Trigonal Ge4SiC5 from first principles

The starting structure is that of C (Fd-3m), with 2/5 of the C replaced by Ge and 1/10 of the C replaced by Si in one ordered arrangement.

How was it computed?
r2SCAN+rVV10: meta-GGA DFT (VASP), gave the structure

Computing times, on virtual CPUs of a shared Intel Xeon server
Method | k-points | One run
r2SCAN+rVV10 (VASP) | 11×11×11 | 3.6 min on 6 CPUs
TPSS (VASP) | 11×11×11 | 7.3 min on 2 CPUs
MN15-L (VASP) | 11×11×11 | 10 min on 16 CPUs
HSE06 (VASP) | 10×10×10 | 4.2 h on 16 CPUs
One run is the wall time to compute the 10-atom cell from scratch, at fixed geometry with those k-points, plus any analysis of its bands, orbitals and charges, which differs between methods. HSE06 (VASP) takes its exact exchange from every second k-point along each axis.

A machine-learned potential finds that this structure, once disturbed, distorts and gains at least 194 meV per atom. The formation energy's elemental references include diamond-cubic C. The density of states is a broadened average over interpolated bands, and can be 20% or more from the value at the Fermi level itself.

What does the calculation predict?
Property | r2SCAN+rVV10
Formation energy (eV/atom) | 0.797
Volume per atom (Å³) | 12.55
Density of states at E_F (states/eV per atom) | 0.15

It has no band gap in r2SCAN+rVV10, and the states at the Fermi level are mainly Ge p and C p. It has none in HSE06 either.

What is known of its stability?
In r2SCAN+rVV10 it is unstable against its elements.

Where are the atoms?
The crystal is trigonal (R3m). Its primitive cell in extended XYZ format, in Å:
10
Lattice="-3.0234 0 0 1.5117 -2.6183 0 1.5117 0.8728 15.8493" pbc="T T T"
C 1.512 -0.873 14.716
C 1.512 -0.873 13.202
C 0 0 10.479
C -1.512 -0.873 2.118
C 0 0 1.622
Si 0 -1.746 7.232
Ge 0 -1.746 15.512
Ge 0 0 12.385
Ge 0 -1.746 9.682
Ge -1.512 -0.873 4.186